Relaxed structures: Au4Sn2BiSb

The Sn and Sb atoms of Au4Sn2BiSb were arranged in different patterns on the sites that they share. All patterns used one cell of 16 atoms with 6 of these sites, and the atoms and the lattice relaxed.

Au4Sn2BiSb (Fmmm), relaxed in PBEsol (VASP):
{"group": "Fmmm", "cell": {"a": 8.04, "b": 8.068, "c": 11.436}, "sites": [["Au", "8e", 0.25, 0.25, 0], ["Au", "8i", 0, 0, 0.2557], ["Bi", "4a", 0, 0, 0], ["Sb", "4b", 0, 0, 0.5], ["Sn", "8f", 0.25, 0.25, 0.25]]}

Au4Sn2BiSb (F222), relaxed in PBEsol (VASP):
{"group": "F222", "cell": {"a": 8.05, "b": 8.102, "c": 11.366}, "sites": [["Au", "8g", 0, 0, 0.2572], ["Au", "8h", 0.25, 0.25, 0.0023], ["Bi", "4a", 0, 0, 0], ["Sb", "4d", 0.25, 0.25, 0.75], ["Sn", "4b", 0, 0, 0.5], ["Sn", "4c", 0.25, 0.25, 0.25]]}
